Relaxed structures: GaBN2

In GaBN2, one Ga atom in 12 (site 1 of 3) was replaced by Sn or Pb. All runs used one cell of 48 atoms, in which the atoms and the lattice relaxed.

GaBN2 (P3m1), relaxed in r2SCAN (VASP):
{"group": "P3m1", "cell": {"a": 2.885, "c": 14.371}, "sites": [["B", "1a", 0, 0, 0.8428], ["B", "1c", "2/3", "1/3", 0.3207], ["B", "1c", "2/3", "1/3", 0.9876], ["Ga", "1a", 0, 0, 0.1588], ["Ga", "1a", 0, 0, 0.4919], ["Ga", "1c", "2/3", "1/3", 0.6812], ["N", "1a", 0, 0, 0.0245], ["N", "1a", 0, 0, 0.3575], ["N", "1a", 0, 0, 0.7383], ["N", "1c", "2/3", "1/3", 0.216], ["N", "1c", "2/3", "1/3", 0.5497], ["N", "1c", "2/3", "1/3", 0.8809]]}

GaBN2 (P3m1), relaxed in PBEsol (VASP):
{"group": "P3m1", "cell": {"a": 2.873, "c": 14.36}, "sites": [["B", "1a", 0, 0, 0.1567], ["B", "1c", "2/3", "1/3", 0.0121], ["B", "1c", "2/3", "1/3", 0.6789], ["Ga", "1a", 0, 0, 0.5083], ["Ga", "1a", 0, 0, 0.8416], ["Ga", "1c", "2/3", "1/3", 0.3189], ["N", "1a", 0, 0, 0.2614], ["N", "1a", 0, 0, 0.6427], ["N", "1a", 0, 0, 0.9759], ["N", "1c", "2/3", "1/3", 0.1192], ["N", "1c", "2/3", "1/3", 0.4503], ["N", "1c", "2/3", "1/3", 0.7839]]}

Sn substituting for Ga (site 1 of 3) in GaBN2 (P3m1), 1 in 12, spin-polarized, relaxed in r2SCAN (VASP):
{"group": "P3m1", "cell": {"a": 5.788, "c": 14.562}, "sites": [["B", "1a", 0, 0, 0.0104], ["B", "1a", 0, 0, 0.6814], ["B", "1c", "2/3", "1/3", 0.1546], ["B", "3d", 0.0051, 0.5025, 0.6818], ["B", "3d", 0.1686, 0.3371, 0.1522], ["B", "3d", 0.5006, 0.0013, 0.01], ["Ga", "1c", "2/3", "1/3", 0.5076], ["Ga", "1c", "2/3", "1/3", 0.8411], ["Ga", "3d", 0.1665, 0.3331, 0.8412], ["Ga", "3d", 0.1724, 0.3448, 0.5138], ["Ga", "3d", 0.5001, 0.0001, 0.3173], ["N", "1a", 0, 0, 0.1159], ["N", "1a", 0, 0, 0.4768], ["N", "1a", 0, 0, 0.7844], ["N", "1c", "2/3", "1/3", 0.2588], ["N", "1c", "2/3", "1/3", 0.6427], ["N", "1c", "2/3", "1/3", 0.9739], ["N", "3d", 0.0016, 0.5008, 0.4493], ["N", "3d", 0.1664, 0.3328, 0.9739], ["N", "3d", 0.1705, 0.3411, 0.6465], ["N", "3d", 0.1727, 0.3454, 0.2549], ["N", "3d", 0.5001, 0.0002, 0.1154], ["N", "3d", 0.5002, 0.0004, 0.7854], ["Sn", "1a", 0, 0, 0.3268]]}

Sn substituting for Ga (site 1 of 3) in GaBN2 (P3m1), 1 in 12, spin-polarized, relaxed in PBEsol (VASP):
{"group": "P3m1", "cell": {"a": 5.761, "c": 14.551}, "sites": [["B", "1a", 0, 0, 0.0101], ["B", "1a", 0, 0, 0.6808], ["B", "1c", "2/3", "1/3", 0.1541], ["B", "3d", 0.0041, 0.5021, 0.6815], ["B", "3d", 0.1683, 0.3367, 0.1518], ["B", "3d", 0.5006, 0.0011, 0.0098], ["Ga", "1c", "2/3", "1/3", 0.5078], ["Ga", "1c", "2/3", "1/3", 0.8416], ["Ga", "3d", 0.1665, 0.333, 0.8416], ["Ga", "3d", 0.1726, 0.3451, 0.514], ["Ga", "3d", 0.5002, 0.0005, 0.3174], ["N", "1a", 0, 0, 0.1161], ["N", "1a", 0, 0, 0.4758], ["N", "1a", 0, 0, 0.7843], ["N", "1c", "2/3", "1/3", 0.2584], ["N", "1c", "2/3", "1/3", 0.6432], ["N", "1c", "2/3", "1/3", 0.9743], ["N", "3d", 0.0015, 0.5007, 0.4492], ["N", "3d", 0.1664, 0.3328, 0.9743], ["N", "3d", 0.1702, 0.3403, 0.6468], ["N", "3d", 0.1728, 0.3455, 0.2547], ["N", "3d", 0.5001, 0.0003, 0.1155], ["N", "3d", 0.5003, 0.0005, 0.7854], ["Sn", "1a", 0, 0, 0.3274]]}

Pb substituting for Ga (site 1 of 3) in GaBN2 (P3m1), 1 in 12, spin-polarized, relaxed in r2SCAN (VASP):
{"group": "P3m1", "cell": {"a": 5.802, "c": 14.595}, "sites": [["B", "1a", 0, 0, 0.0102], ["B", "1a", 0, 0, 0.6819], ["B", "1c", "2/3", "1/3", 0.1534], ["B", "3d", 0.0074, 0.5037, 0.6824], ["B", "3d", 0.1679, 0.3358, 0.1516], ["B", "3d", 0.501, 0.002, 0.0096], ["Ga", "1c", "2/3", "1/3", 0.5065], ["Ga", "1c", "2/3", "1/3", 0.8409], ["Ga", "3d", 0.0011, 0.5005, 0.3147], ["Ga", "3d", 0.1665, 0.333, 0.8414], ["Ga", "3d", 0.1755, 0.3509, 0.5149], ["N", "1a", 0, 0, 0.1155], ["N", "1a", 0, 0, 0.4894], ["N", "1a", 0, 0, 0.7843], ["N", "1c", "2/3", "1/3", 0.2583], ["N", "1c", "2/3", "1/3", 0.6421], ["N", "1c", "2/3", "1/3", 0.9732], ["N", "3d", 0.0018, 0.5009, 0.4478], ["N", "3d", 0.1662, 0.3324, 0.9736], ["N", "3d", 0.1722, 0.3445, 0.6474], ["N", "3d", 0.175, 0.35, 0.2531], ["N", "3d", 0.5002, 0.0004, 0.7857], ["N", "3d", 0.5009, 0.0018, 0.1146], ["Pb", "1a", 0, 0, 0.3339]]}

Pb substituting for Ga (site 1 of 3) in GaBN2 (P3m1), 1 in 12, spin-polarized, relaxed in PBEsol (VASP):
{"group": "P3m1", "cell": {"a": 5.775, "c": 14.583}, "sites": [["B", "1a", 0, 0, 0.0099], ["B", "1a", 0, 0, 0.681], ["B", "1c", "2/3", "1/3", 0.153], ["B", "3d", 0.0063, 0.5031, 0.6821], ["B", "3d", 0.1679, 0.3359, 0.1511], ["B", "3d", 0.5009, 0.0018, 0.0093], ["Ga", "1c", "2/3", "1/3", 0.5069], ["Ga", "1c", "2/3", "1/3", 0.8414], ["Ga", "3d", 0.0007, 0.5004, 0.3152], ["Ga", "3d", 0.1664, 0.3328, 0.8416], ["Ga", "3d", 0.1755, 0.3509, 0.5151], ["N", "1a", 0, 0, 0.1155], ["N", "1a", 0, 0, 0.4886], ["N", "1a", 0, 0, 0.784], ["N", "1c", "2/3", "1/3", 0.2581], ["N", "1c", "2/3", "1/3", 0.6427], ["N", "1c", "2/3", "1/3", 0.9737], ["N", "3d", 0.0016, 0.5008, 0.4479], ["N", "3d", 0.1663, 0.3325, 0.9739], ["N", "3d", 0.1718, 0.3437, 0.6476], ["N", "3d", 0.1752, 0.3505, 0.2529], ["N", "3d", 0.5003, 0.0005, 0.7857], ["N", "3d", 0.5008, 0.0017, 0.1146], ["Pb", "1a", 0, 0, 0.334]]}
